Relaxed structures from a DFT study of interstitial Si in Al2O3 (R-3c)

They can include metastable forms and reference structures, such as a clean host or a free molecule. Learned potentials proposed many of the starting structures, and made any amorphous part.

A periodic cell (Al32O48Si, charge +2), relaxed in r2SCAN:
81
Lattice="-4.7595 -8.2436 0 -9.5189 0 0 -4.7595 -2.7479 -8.6638" pbc="T T T"
Al -9.528 -8.277 -8.437
Al -14.276 -8.24 -8.362
Al -11.915 -4.134 -8.435
Al -7.127 -4.13 -8.422
O -13.327 -9.585 -7.606
O -8.588 -9.633 -7.572
O -15.917 -8.405 -7.572
O -11.159 -8.327 -7.575
O -13.579 -6.755 -7.578
O -8.765 -6.778 -7.611
O -11.005 -5.535 -7.625
O -6.259 -5.511 -7.555
O -13.559 -4.252 -7.599
O -8.816 -4.244 -7.606
O -6.396 -2.63 -7.596
O -11.158 -2.695 -7.525
Al -7.112 -6.946 -6.779
Al -4.751 -2.756 -6.764
Al -9.458 -2.7 -6.81
Al -11.946 -6.863 -6.749
Al -9.562 -5.557 -6.54
Al -11.853 -9.577 -6.293
Al -14.292 -5.481 -6.28
Al -16.663 -9.642 -6.248
O -8.055 -2.681 -5.507
O -14.994 -9.712 -5.433
O -10.222 -9.714 -5.426
O -12.61 -8.1 -5.428
O -7.855 -8.101 -5.425
O -15.254 -6.833 -5.414
O -10.356 -6.787 -5.36
O -12.637 -5.612 -5.436
O -5.456 -3.989 -5.448
O -12.802 -2.759 -5.41
O -8.026 -5.469 -5.312
O -10.212 -4.147 -5.309
Al -14.271 -8.177 -4.586
Al -7.014 -3.921 -4.602
Al -9.488 -8.271 -4.538
Al -12.008 -4.147 -4.508
Si -9.283 -5.085 -4.193
Al -11.953 -6.903 -4.068
Al -4.72 -2.722 -4.101
Al -9.536 -2.501 -4.091
Al -7.086 -6.943 -4.013
O -8.461 -3.776 -3.417
O -6.183 -8.306 -3.252
O -10.956 -8.238 -3.256
O -13.612 -6.964 -3.269
O -6.465 -5.355 -3.275
O -11.142 -2.892 -3.269
O -6.334 -2.805 -3.259
O -8.743 -1.162 -3.258
O -3.894 -4.1 -3.238
O -4 -1.333 -3.232
O -8.666 -7.222 -3.146
O -11.44 -5.451 -3.146
Al -4.788 -5.491 -2.416
Al -7.12 -1.363 -2.412
Al -2.359 -1.415 -2.396
Al -9.668 -5.751 -2.188
Al -9.476 -8.363 -1.905
Al -14.276 -8.245 -1.914
Al -11.936 -4.164 -1.891
Al -7.155 -4.129 -1.934
O -12.628 -8.37 -1.073
O -5.515 -6.769 -1.097
O -8.101 -5.508 -1.106
O -10.275 -4.304 -1.067
O -5.511 -4.261 -1.102
O -7.884 -2.655 -1.113
O -3.096 -2.667 -1.091
O -10.43 -1.412 -1.096
O -5.697 -1.409 -1.09
O -7.851 -8.414 -1.043
O -10.265 -6.899 -0.999
O -12.859 -5.521 -1.042
Al -4.76 -2.78 -0.372
Al -7.148 -6.887 -0.263
Al -9.523 -2.774 -0.265
Al -11.931 -6.905 -0.214

A periodic cell (Al32O48Si, charge +4), relaxed in r2SCAN:
81
Lattice="-4.7595 -8.2436 0 -9.5189 0 0 -4.7595 -2.7479 -8.6638" pbc="T T T"
Al -9.507 -8.266 -8.439
Al -11.922 -4.123 -8.438
Al -7.126 -4.104 -8.438
Al -14.277 -8.246 -8.235
O -8.742 -6.76 -7.657
O -11.004 -5.54 -7.656
O -8.813 -4.193 -7.656
O -8.585 -9.617 -7.58
O -13.552 -4.247 -7.58
O -6.419 -2.628 -7.579
O -13.32 -9.598 -7.54
O -15.927 -8.399 -7.539
O -11.132 -8.322 -7.542
O -13.587 -6.739 -7.54
O -6.264 -5.482 -7.542
O -11.159 -2.686 -7.542
Al -11.952 -6.867 -6.782
Al -7.118 -6.919 -6.782
Al -4.758 -2.75 -6.769
Al -9.488 -2.709 -6.781
Al -9.521 -5.499 -6.652
Al -16.668 -9.63 -6.252
Al -11.884 -9.621 -6.252
Al -14.284 -5.483 -6.252
O -15.006 -9.774 -5.411
O -10.258 -9.754 -5.413
O -12.591 -8.113 -5.411
O -7.867 -8.095 -5.395
O -15.236 -6.851 -5.411
O -12.593 -5.629 -5.396
O -5.464 -4.01 -5.412
O -8.094 -2.769 -5.396
O -12.834 -2.729 -5.412
O -10.257 -6.745 -5.348
O -8.063 -5.519 -5.347
O -10.229 -4.23 -5.349
Al -9.505 -8.347 -4.594
Al -14.278 -8.245 -4.575
Al -11.992 -4.085 -4.593
Al -7.059 -4.061 -4.595
Si -9.517 -5.495 -4.332
Al -11.979 -6.933 -4.069
Al -7.044 -6.908 -4.069
Al -4.757 -2.748 -4.089
Al -9.532 -2.648 -4.069
O -6.203 -8.264 -3.251
O -10.942 -8.225 -3.267
O -13.573 -6.984 -3.251
O -8.808 -6.764 -3.318
O -10.972 -5.477 -3.317
O -6.443 -5.364 -3.267
O -8.775 -4.247 -3.315
O -3.8 -4.143 -3.251
O -11.169 -2.899 -3.268
O -6.444 -2.882 -3.252
O -8.779 -1.24 -3.251
O -4.031 -1.22 -3.251
Al -4.753 -5.512 -2.411
Al -7.153 -1.374 -2.412
Al -2.369 -1.363 -2.411
Al -9.52 -5.497 -2.013
Al -9.55 -8.288 -1.879
Al -14.278 -8.245 -1.894
Al -11.92 -4.074 -1.881
Al -7.087 -4.13 -1.881
O -12.617 -8.367 -1.084
O -7.878 -8.309 -1.12
O -5.485 -6.749 -1.083
O -12.772 -5.512 -1.122
O -5.45 -4.255 -1.124
O -7.906 -2.673 -1.123
O -3.111 -2.595 -1.124
O -10.452 -1.378 -1.084
O -5.718 -1.398 -1.123
O -10.224 -6.802 -1.007
O -8.037 -5.457 -1.007
O -10.296 -4.236 -1.007
Al -4.759 -2.749 -0.425
Al -11.912 -6.891 -0.224
Al -7.115 -6.871 -0.225
Al -9.531 -2.729 -0.226

A periodic cell (Al32O48Si), relaxed in r2SCAN:
81
Lattice="-4.7595 -8.2436 0 -9.5189 0 0 -4.7595 -2.7479 -8.6638" pbc="T T T"
Al -14.279 -8.247 -8.418
Al -11.913 -4.149 -8.365
Al -7.109 -4.112 -8.365
Al -9.489 -8.256 -8.349
O -6.405 -2.545 -7.652
O -13.364 -9.6 -7.591
O -15.92 -8.389 -7.577
O -11.155 -8.343 -7.6
O -13.5 -6.803 -7.576
O -8.77 -6.757 -7.584
O -6.208 -5.583 -7.636
O -10.93 -5.509 -7.608
O -8.762 -4.224 -7.558
O -11.153 -2.653 -7.598
O -8.605 -9.638 -7.538
O -13.57 -4.269 -7.543
Al -7.123 -6.897 -6.752
Al -11.819 -6.899 -6.746
Al -4.788 -2.772 -6.685
Al -9.534 -2.728 -6.736
Al -11.916 -9.606 -6.277
Al -14.157 -5.648 -6.263
Al -9.516 -5.5 -6.275
Al -16.678 -9.639 -6.238
O -6.083 -3.885 -5.788
O -15.218 -6.978 -5.452
O -12.369 -5.703 -5.484
O -12.761 -2.81 -5.498
O -15.061 -9.721 -5.388
O -10.271 -9.629 -5.401
O -12.617 -8.151 -5.397
O -7.858 -8.144 -5.418
O -10.36 -6.904 -5.448
O -7.909 -5.652 -5.39
O -10.215 -4.009 -5.419
O -8.192 -2.627 -5.402
Al -7.414 -4.049 -4.658
Al -14.269 -8.263 -4.56
Al -9.453 -8.142 -4.577
Al -11.853 -4.148 -4.597
Si -4.939 -4.374 -4.437
Al -11.859 -6.873 -4.097
Al -7.101 -6.873 -4.127
Al -9.592 -2.698 -4.072
Al -5.147 -2.301 -3.88
O -11.048 -5.441 -3.254
O -6.276 -5.28 -3.349
O -8.629 -4.113 -3.259
O -10.962 -8.242 -3.219
O -6.24 -8.221 -3.213
O -13.527 -7.026 -3.226
O -8.73 -6.954 -3.239
O -11.198 -2.872 -3.233
O -6.704 -2.704 -3.167
O -8.87 -1.241 -3.199
O -4.015 -1.159 -3.205
O -13.148 -4.451 -3.144
Al -9.473 -5.503 -2.402
Al -2.389 -1.385 -2.368
Al -7.25 -1.265 -2.306
Al -4.662 -5.601 -2.235
Al -14.329 -8.259 -1.909
Al -9.508 -8.219 -1.884
Al -11.845 -4.169 -1.894
Al -7.142 -4.04 -1.908
O -7.87 -8.355 -1.06
O -10.226 -6.758 -1.062
O -5.484 -6.758 -1.08
O -8.012 -5.484 -1.127
O -10.21 -4.252 -1.076
O -5.465 -4.229 -1.113
O -3.114 -2.654 -1.1
O -10.457 -1.383 -1.061
O -5.686 -1.365 -1.076
O -12.667 -8.341 -1.038
O -12.784 -5.532 -0.981
O -7.9 -2.616 -1.007
Al -11.875 -6.896 -0.188
Al -7.139 -6.86 -0.249
Al -9.54 -2.754 -0.212
Al -4.741 -2.746 -0.248

A periodic cell (Al32O48Si, charge -2), relaxed in r2SCAN:
81
Lattice="-4.7595 -8.2436 0 -9.5189 0 0 -4.7595 -2.7479 -8.6638" pbc="T T T"
Al -7.167 -4.092 -8.453
Al -14.261 -8.182 -8.44
Al -9.534 -8.18 -8.432
Al -11.968 -4.043 -8.144
O -15.761 -10.688 -7.731
O -8.628 -9.529 -7.726
O -13.824 -4.156 -7.747
O -13.351 -9.557 -7.592
O -11.186 -8.325 -7.59
O -15.896 -8.193 -7.618
O -13.543 -6.702 -7.558
O -8.779 -6.716 -7.59
O -10.933 -5.566 -7.606
O -6.275 -5.465 -7.613
O -8.798 -4.202 -7.587
O -6.489 -2.59 -7.599
Al -4.852 -2.595 -6.802
Al -11.905 -6.882 -6.701
Al -7.144 -6.749 -6.738
Al -9.485 -2.717 -6.729
O -12.104 -4.013 -6.354
Al -11.947 -9.596 -6.251
Al -16.416 -9.304 -6.341
Al -9.482 -5.502 -6.288
Al -14.261 -5.419 -6.252
O -14.814 -9.638 -5.451
O -7.873 -7.988 -5.451
O -10.365 -9.625 -5.442
O -12.618 -8.173 -5.377
O -15.202 -6.847 -5.414
O -10.439 -6.843 -5.398
O -7.867 -5.578 -5.415
O -5.607 -4.08 -5.372
Si -12.618 -2.683 -5.393
O -8.026 -2.728 -5.401
O -12.726 -5.859 -5.25
O -10.008 -4.052 -5.311
Al -11.678 -4.468 -4.682
Al -9.511 -8.274 -4.593
Al -14.256 -8.195 -4.54
Al -7.199 -4.119 -4.549
Al -7.15 -6.852 -4.1
Al -11.926 -6.985 -4.031
Al -4.818 -2.922 -4.009
Al -9.511 -2.717 -4.048
O -6.235 -8.246 -3.284
O -8.797 -6.971 -3.255
O -4.046 -1.257 -3.263
O -10.98 -8.265 -3.203
O -13.568 -7.03 -3.175
O -11.164 -5.442 -3.241
O -6.442 -5.404 -3.212
O -8.583 -4.123 -3.207
O -6.442 -2.866 -3.198
O -8.773 -1.254 -3.196
O -3.936 -4.19 -3.052
O -11.018 -2.854 -3.045
Al -9.518 -5.491 -2.393
Al -4.801 -5.544 -2.352
Al -2.388 -1.384 -2.435
Al -7.143 -1.385 -2.292
Al -14.287 -8.258 -1.894
Al -9.537 -8.234 -1.923
Al -11.938 -4.089 -1.95
Al -7.157 -4.104 -1.896
O -12.633 -8.354 -1.056
O -7.9 -8.319 -1.092
O -5.533 -6.762 -1.095
O -10.247 -6.71 -1.125
O -12.811 -5.48 -1.082
O -8.07 -5.476 -1.071
O -10.248 -4.228 -1.069
O -3.148 -2.606 -1.077
O -5.678 -1.364 -1.08
O -10.51 -1.322 -1.1
O -5.532 -4.241 -1.039
O -7.892 -2.637 -1.05
Al -11.912 -6.849 -0.281
Al -9.571 -2.702 -0.273
Al -4.798 -2.721 -0.254
Al -7.162 -6.847 -0.235

A periodic cell (Al32O48Si, charge -4), relaxed in r2SCAN:
81
Lattice="-4.7595 -8.2436 0 -9.5189 0 0 -4.7595 -2.7479 -8.6638" pbc="T T T"
Al -9.517 -8.231 -8.374
Al -11.896 -4.135 -8.392
Al -14.304 -8.241 -8.339
Al -7.014 -4.04 -8.189
O -11.252 -10.505 -7.895
O -6.228 -5.757 -7.741
O -15.978 -8.431 -7.6
O -11.156 -8.201 -7.587
O -8.793 -6.759 -7.603
O -10.953 -5.471 -7.568
O -13.548 -4.228 -7.57
O -13.514 -9.568 -7.458
O -8.602 -9.624 -7.542
O -13.528 -6.725 -7.538
O -8.778 -4.191 -7.541
O -11.203 -2.663 -7.535
Al -7.172 -6.962 -6.727
Al -11.902 -6.836 -6.707
Al -9.569 -2.721 -6.695
Al -4.861 -2.734 -6.746
O -6.237 -3.894 -6.487
Al -11.941 -9.542 -6.438
Al -14.356 -5.556 -6.322
Al -9.597 -5.525 -6.277
Al -16.694 -9.655 -6.214
O -15.227 -7.173 -5.597
O -8.013 -5.719 -5.514
O -10.304 -9.749 -5.447
O -7.915 -8.195 -5.425
O -12.616 -8.136 -5.417
O -10.413 -6.926 -5.419
O -12.437 -5.629 -5.41
O -10.239 -4.02 -5.389
O -12.837 -2.767 -5.4
O -8.145 -2.639 -5.418
O -15.066 -9.78 -5.348
Al -7.279 -4.137 -5.043
Al -14.268 -8.277 -4.576
Al -9.508 -8.276 -4.573
Al -11.895 -4.104 -4.513
Si -5.392 -4.908 -4.269
Al -11.833 -6.859 -4.096
Al -9.474 -2.738 -4.051
Al -7.086 -6.722 -3.987
Al -4.803 -2.743 -3.918
O -8.852 -6.978 -3.29
O -8.561 -4.123 -3.261
O -6.154 -8.255 -3.236
O -10.957 -8.24 -3.233
O -13.39 -7.093 -3.188
O -11.093 -5.381 -3.235
O -11.027 -2.773 -3.167
O -8.757 -1.271 -3.21
O -4.011 -1.233 -3.242
O -3.525 -3.904 -3.068
O -6.36 -2.653 -2.992
O -6.808 -5.943 -2.401
Al -9.473 -5.477 -2.363
Al -4.595 -5.51 -2.305
Al -7.141 -1.296 -2.323
Al -2.358 -1.336 -2.346
Al -7.05 -4.115 -2.052
Al -14.217 -8.253 -1.931
Al -9.518 -8.211 -1.94
Al -11.805 -4.034 -1.843
O -7.873 -8.283 -1.189
O -10.272 -6.774 -1.075
O -10.219 -4.217 -1.09
O -12.587 -8.364 -1.035
O -5.192 -6.775 -1.007
O -12.712 -5.447 -1.038
O -5.425 -4.205 -1.043
O -7.858 -2.623 -1.03
O -3.057 -2.54 -1.021
O -10.395 -1.324 -1.009
O -5.632 -1.298 -0.983
O -8.232 -5.377 -0.878
Al -7.03 -6.734 -0.715
Al -11.887 -6.872 -0.207
Al -9.496 -2.768 -0.237
Al -4.696 -2.704 -0.236

A periodic cell (Al32O48Si, charge -3, atomic moments summing to 0.6 μB), relaxed in r2SCAN:
81
Lattice="-4.7595 -8.2436 0 -9.5189 0 0 -4.7595 -2.7479 -8.6638" pbc="T T T"
Al -14.284 -8.269 -8.405
Al -9.478 -8.252 -8.391
Al -11.898 -4.134 -8.387
Al -6.996 -4.065 -8.107
O -11.194 -10.564 -7.832
O -6.18 -5.745 -7.707
O -15.947 -8.417 -7.596
O -11.149 -8.251 -7.624
O -13.48 -6.799 -7.587
O -8.78 -6.762 -7.595
O -10.945 -5.485 -7.579
O -13.55 -4.262 -7.564
O -11.187 -2.659 -7.554
O -13.452 -9.586 -7.52
O -8.593 -9.641 -7.526
O -8.776 -4.202 -7.529
Al -7.156 -6.953 -6.724
Al -11.846 -6.878 -6.729
Al -9.563 -2.71 -6.709
Al -4.838 -2.809 -6.637
Al -11.914 -9.583 -6.389
Al -14.212 -5.692 -6.359
O -6.334 -3.875 -6.368
Al -9.583 -5.521 -6.278
Al -16.688 -9.636 -6.228
O -15.23 -7.141 -5.531
O -8.009 -5.732 -5.466
O -15.066 -9.757 -5.363
O -10.285 -9.717 -5.407
O -7.897 -8.178 -5.412
O -12.612 -8.147 -5.416
O -10.404 -6.928 -5.429
O -12.434 -5.664 -5.446
O -10.247 -4.019 -5.391
O -12.775 -2.735 -5.39
O -8.189 -2.6 -5.395
Al -7.417 -4.112 -4.927
Al -14.266 -8.289 -4.561
Al -9.49 -8.239 -4.564
Si -5.357 -4.694 -4.556
Al -11.919 -4.111 -4.528
Al -11.855 -6.866 -4.105
Al -9.539 -2.71 -4.055
Al -7.074 -6.762 -4.029
Al -4.822 -2.639 -3.917
O -8.813 -6.956 -3.268
O -11.118 -5.387 -3.252
O -8.572 -4.108 -3.292
O -6.174 -8.254 -3.221
O -10.962 -8.219 -3.223
O -13.471 -7.026 -3.229
O -11.098 -2.799 -3.171
O -8.778 -1.253 -3.201
O -4.006 -1.205 -3.209
O -3.623 -4.002 -3.064
O -6.385 -2.682 -2.988
O -6.596 -5.78 -2.592
Al -9.497 -5.475 -2.404
Al -4.709 -5.503 -2.362
Al -7.142 -1.292 -2.324
Al -2.359 -1.332 -2.302
Al -7.094 -4.087 -1.977
Al -14.244 -8.244 -1.914
Al -9.507 -8.2 -1.915
Al -11.845 -4.069 -1.844
O -7.861 -8.259 -1.16
O -10.266 -6.758 -1.076
O -10.215 -4.229 -1.109
O -5.432 -4.2 -1.053
O -12.601 -8.359 -1.047
O -5.251 -6.777 -1.007
O -12.744 -5.477 -1.036
O -8.17 -5.411 -0.992
O -7.872 -2.628 -1.027
O -3.063 -2.563 -1.019
O -10.406 -1.337 -1.01
O -5.639 -1.3 -0.99
Al -7.032 -6.761 -0.537
Al -9.513 -2.763 -0.255
Al -11.893 -6.877 -0.201
Al -4.7 -2.709 -0.235

A periodic cell (Al32O48Si, charge -1, atomic moments summing to 0.6 μB), relaxed in r2SCAN:
81
Lattice="-4.7595 -8.2436 0 -9.5189 0 0 -4.7595 -2.7479 -8.6638" pbc="T T T"
Al -14.253 -8.195 -8.46
Al -7.172 -4.104 -8.456
Al -9.524 -8.207 -8.421
Al -11.962 -4.008 -8.086
O -15.769 -10.681 -7.702
O -8.613 -9.58 -7.68
O -15.903 -8.166 -7.657
O -13.777 -4.204 -7.731
O -13.341 -9.567 -7.6
O -11.176 -8.332 -7.594
O -13.547 -6.728 -7.576
O -8.81 -6.71 -7.591
O -6.265 -5.462 -7.615
O -8.803 -4.208 -7.585
O -6.475 -2.608 -7.607
O -10.984 -5.499 -7.545
Al -7.168 -6.728 -6.751
Al -4.861 -2.677 -6.796
Al -11.909 -6.893 -6.708
Al -9.468 -2.717 -6.734
Al -16.386 -9.257 -6.382
Al -11.93 -9.601 -6.259
Al -14.274 -5.467 -6.266
Al -9.505 -5.493 -6.254
O -12.242 -3.791 -6.213
O -14.817 -9.651 -5.463
O -10.328 -9.656 -5.45
O -7.881 -7.947 -5.471
O -12.612 -8.18 -5.384
O -15.196 -6.853 -5.417
O -10.44 -6.863 -5.401
O -7.857 -5.549 -5.426
O -5.535 -4.036 -5.406
O -8.023 -2.741 -5.411
O -12.701 -5.84 -5.303
O -10.082 -4.049 -5.317
Si -12.618 -2.476 -5.245
Al -9.513 -8.258 -4.592
Al -11.777 -4.44 -4.593
Al -7.163 -4.114 -4.562
Al -14.25 -8.211 -4.54
Al -7.144 -6.848 -4.108
Al -9.49 -2.742 -4.067
Al -11.91 -6.992 -4.049
Al -4.83 -2.895 -3.943
O -6.236 -8.254 -3.288
O -8.789 -6.973 -3.261
O -10.983 -8.278 -3.202
O -13.558 -7.036 -3.192
O -11.165 -5.464 -3.232
O -6.417 -5.393 -3.236
O -8.579 -4.131 -3.228
O -11.103 -2.883 -3.167
O -6.444 -2.87 -3.196
O -8.782 -1.273 -3.202
O -4.057 -1.237 -3.223
O -3.868 -4.239 -3.134
Al -4.79 -5.557 -2.361
Al -9.51 -5.5 -2.413
Al -2.39 -1.375 -2.419
Al -7.149 -1.389 -2.274
Al -14.285 -8.27 -1.905
Al -9.538 -8.236 -1.914
Al -11.928 -4.116 -1.918
Al -7.157 -4.114 -1.9
O -7.888 -8.333 -1.088
O -5.52 -6.77 -1.096
O -10.244 -6.715 -1.12
O -12.824 -5.493 -1.071
O -8.063 -5.489 -1.085
O -10.246 -4.22 -1.106
O -5.515 -4.237 -1.055
O -7.89 -2.658 -1.068
O -3.15 -2.627 -1.089
O -10.501 -1.359 -1.121
O -5.682 -1.361 -1.061
O -12.642 -8.361 -1.046
Al -11.908 -6.863 -0.296
Al -9.546 -2.722 -0.286
Al -7.154 -6.855 -0.244
Al -4.81 -2.72 -0.234

A periodic cell (Al32O48Si, charge +1, atomic moments summing to 0.7 μB), relaxed in r2SCAN:
81
Lattice="-4.7595 -8.2436 0 -9.5189 0 0 -4.7595 -2.7479 -8.6638" pbc="T T T"
Al -14.293 -8.265 -8.403
Al -9.535 -8.29 -8.439
Al -11.921 -4.127 -8.43
Al -7.151 -4.14 -8.391
O -13.366 -9.631 -7.61
O -8.596 -9.629 -7.57
O -15.931 -8.375 -7.578
O -11.206 -8.383 -7.631
O -13.592 -6.771 -7.6
O -8.758 -6.816 -7.609
O -11.061 -5.566 -7.638
O -6.231 -5.507 -7.564
O -8.849 -4.302 -7.571
O -13.552 -4.249 -7.59
O -6.407 -2.655 -7.579
O -11.17 -2.666 -7.55
Al -11.995 -6.944 -6.758
Al -7.098 -6.896 -6.726
Al -9.498 -2.752 -6.749
Al -4.747 -2.753 -6.747
Al -9.687 -5.748 -6.539
Al -11.879 -9.605 -6.287
Al -14.271 -5.484 -6.268
Al -16.654 -9.607 -6.244
O -10.558 -7.089 -5.523
O -8.039 -2.7 -5.477
O -10.234 -9.749 -5.421
O -15.01 -9.647 -5.411
O -12.69 -8.155 -5.44
O -7.864 -8.079 -5.414
O -15.185 -6.851 -5.411
O -12.616 -5.608 -5.43
O -5.399 -3.985 -5.421
O -12.797 -2.722 -5.397
O -7.644 -5.479 -5.26
O -10.29 -3.816 -5.277
Al -9.513 -8.278 -4.563
Al -14.283 -8.187 -4.569
Al -6.96 -3.921 -4.573
Si -9.221 -5.093 -4.481
Al -11.974 -4.111 -4.516
Al -11.937 -6.913 -4.113
Al -4.696 -2.714 -4.091
Al -9.579 -2.528 -4.077
Al -7.065 -6.872 -4.018
O -8.478 -3.854 -3.404
O -13.575 -6.971 -3.256
O -6.196 -8.262 -3.225
O -10.968 -8.247 -3.248
O -8.694 -7.163 -3.157
O -11.367 -5.436 -3.173
O -6.393 -5.349 -3.189
O -3.861 -4.095 -3.227
O -11.17 -2.85 -3.193
O -6.324 -2.804 -3.241
O -4.007 -1.299 -3.225
O -8.766 -1.187 -3.236
Al -4.746 -5.495 -2.396
Al -7.133 -1.366 -2.405
Al -2.37 -1.376 -2.369
Al -9.65 -5.683 -2.314
Al -9.502 -8.319 -1.91
Al -14.275 -8.244 -1.907
Al -11.922 -4.134 -1.898
Al -7.133 -4.141 -1.917
O -12.629 -8.367 -1.067
O -5.5 -6.778 -1.078
O -12.844 -5.514 -1.058
O -8.107 -5.511 -1.125
O -10.26 -4.285 -1.098
O -5.49 -4.247 -1.073
O -7.886 -2.655 -1.119
O -3.104 -2.654 -1.066
O -10.436 -1.389 -1.073
O -5.699 -1.392 -1.079
O -7.873 -8.407 -1.036
O -10.272 -6.837 -1.05
Al -7.159 -6.891 -0.258
Al -9.53 -2.771 -0.262
Al -4.757 -2.756 -0.349
Al -11.922 -6.892 -0.217

A periodic cell (Al32O48Si, charge +3, atomic moments summing to 0.8 μB), relaxed in r2SCAN:
81
Lattice="-4.7595 -8.2436 0 -9.5189 0 0 -4.7595 -2.7479 -8.6638" pbc="T T T"
Al -9.515 -8.267 -8.439
Al -11.919 -4.121 -8.438
Al -7.123 -4.112 -8.435
Al -14.282 -8.244 -8.306
O -13.318 -9.582 -7.57
O -8.585 -9.625 -7.583
O -15.92 -8.404 -7.565
O -8.752 -6.768 -7.635
O -13.6 -6.745 -7.568
O -11.007 -5.534 -7.635
O -13.561 -4.245 -7.587
O -8.807 -4.203 -7.632
O -6.409 -2.622 -7.582
O -11.138 -8.311 -7.543
O -6.269 -5.495 -7.543
O -11.151 -2.686 -7.54
Al -11.979 -6.858 -6.787
Al -7.116 -6.942 -6.78
Al -9.468 -2.691 -6.79
Al -4.756 -2.749 -6.763
Al -9.527 -5.506 -6.63
Al -16.662 -9.645 -6.258
Al -11.865 -9.6 -6.261
Al -14.305 -5.476 -6.263
O -14.996 -9.761 -5.422
O -10.237 -9.724 -5.415
O -12.593 -8.1 -5.419
O -7.853 -8.115 -5.424
O -15.241 -6.852 -5.414
O -12.624 -5.626 -5.432
O -5.489 -4 -5.423
O -12.827 -2.75 -5.421
O -8.079 -2.734 -5.439
O -10.258 -6.713 -5.284
O -8.068 -5.52 -5.306
O -10.225 -4.213 -5.313
Al -14.273 -8.233 -4.58
Al -12.017 -4.115 -4.555
Al -7.079 -4.023 -4.568
Al -9.466 -8.325 -4.544
Si -9.504 -5.429 -4.297
Al -11.988 -6.917 -4.06
Al -4.761 -2.744 -4.096
Al -9.519 -2.612 -4.067
Al -7.042 -6.936 -4.044
O -6.183 -8.299 -3.251
O -10.949 -8.22 -3.265
O -13.599 -6.976 -3.256
O -11.281 -5.413 -3.256
O -6.446 -5.37 -3.27
O -8.601 -4.019 -3.304
O -11.161 -2.888 -3.274
O -6.403 -2.842 -3.252
O -8.755 -1.211 -3.258
O -8.677 -7.079 -3.218
O -3.869 -4.117 -3.248
O -4.02 -1.293 -3.243
Al -4.779 -5.5 -2.411
Al -7.13 -1.357 -2.411
Al -2.365 -1.397 -2.408
Al -9.526 -5.555 -2.099
Al -9.5 -8.288 -1.908
Al -14.277 -8.247 -1.905
Al -11.921 -4.125 -1.916
Al -7.121 -4.108 -1.917
O -12.618 -8.359 -1.083
O -7.858 -8.364 -1.077
O -5.499 -6.758 -1.086
O -12.818 -5.509 -1.09
O -10.274 -4.256 -1.051
O -5.484 -4.251 -1.113
O -7.883 -2.647 -1.101
O -3.096 -2.636 -1.11
O -10.438 -1.392 -1.086
O -5.696 -1.383 -1.111
O -10.233 -6.812 -1.028
O -8.048 -5.471 -1.048
Al -4.756 -2.756 -0.424
Al -11.915 -6.887 -0.234
Al -7.125 -6.879 -0.239
Al -9.523 -2.743 -0.245

A periodic cell (Al32O48Si, charge +2), relaxed in r2SCAN:
81
Lattice="-4.7595 -8.2436 0 -9.5189 0 0 -4.7595 -2.7479 -8.6638" pbc="T T T"
Al -14.283 -8.242 -8.459
Al -11.883 -4.115 -8.461
Al -7.141 -4.098 -8.46
O -13.354 -9.613 -7.608
O -13.566 -6.743 -7.636
O -6.206 -5.47 -7.635
O -13.54 -4.238 -7.635
O -8.792 -4.219 -7.609
O -11.165 -2.62 -7.613
O -8.575 -9.616 -7.538
O -11.185 -8.356 -7.538
O -15.893 -8.328 -7.528
O -8.79 -6.723 -7.537
O -11.007 -5.467 -7.529
O -6.41 -2.66 -7.529
Al -9.516 -8.232 -6.925
Al -11.967 -6.859 -6.797
Al -7.101 -6.8 -6.796
Al -4.722 -2.796 -6.799
Al -9.519 -2.738 -6.78
Al -14.277 -5.485 -6.425
Al -16.606 -9.634 -6.284
Al -11.946 -9.637 -6.283
Al -9.519 -5.425 -6.285
O -10.199 -9.614 -5.506
O -12.613 -8.135 -5.482
O -7.981 -8.134 -5.505
O -10.37 -6.954 -5.508
O -7.884 -5.601 -5.48
O -12.814 -2.719 -5.483
O -14.999 -9.732 -5.442
O -15.167 -6.798 -5.392
O -12.696 -5.6 -5.388
O -5.448 -4.062 -5.387
O -10.238 -3.99 -5.442
O -8.074 -2.735 -5.442
Al -14.255 -8.294 -4.631
Al -11.854 -4.06 -4.63
Al -7.201 -4.098 -4.629
Al -9.516 -8.231 -4.382
Al -11.855 -6.919 -4.134
Al -7.206 -6.864 -4.135
Al -9.517 -2.738 -4.101
Al -4.726 -2.669 -4.135
Al -4.756 -5.484 -3.665
O -13.493 -7.121 -3.421
O -6.563 -5.345 -3.418
O -3.735 -3.987 -3.419
O -6.241 -8.222 -3.315
O -8.802 -6.968 -3.25
O -11.168 -5.401 -3.315
O -8.622 -4.099 -3.276
O -11.142 -2.831 -3.275
O -6.383 -2.83 -3.318
O -8.786 -1.282 -3.275
O -10.966 -8.248 -3.248
O -4.02 -1.234 -3.247
Al -9.528 -5.477 -2.424
Al -7.139 -1.379 -2.425
Al -2.364 -1.359 -2.423
Al -14.266 -8.253 -1.988
Al -11.884 -4.092 -1.986
Al -7.158 -4.109 -1.985
Al -9.516 -8.231 -1.828
Si -4.756 -5.484 -1.467
O -12.624 -8.325 -1.113
O -7.85 -8.338 -1.08
O -10.259 -6.738 -1.079
O -8.042 -5.495 -1.112
O -10.24 -4.231 -1.129
O -7.864 -2.618 -1.129
O -3.126 -2.637 -1.111
O -10.447 -1.364 -1.131
O -5.68 -1.377 -1.081
O -5.476 -6.899 -0.966
O -12.693 -5.398 -0.961
O -5.623 -4.155 -0.963
Al -9.518 -2.737 -0.353
Al -11.912 -6.852 -0.222
Al -7.124 -6.846 -0.22
Al -4.755 -2.754 -0.22
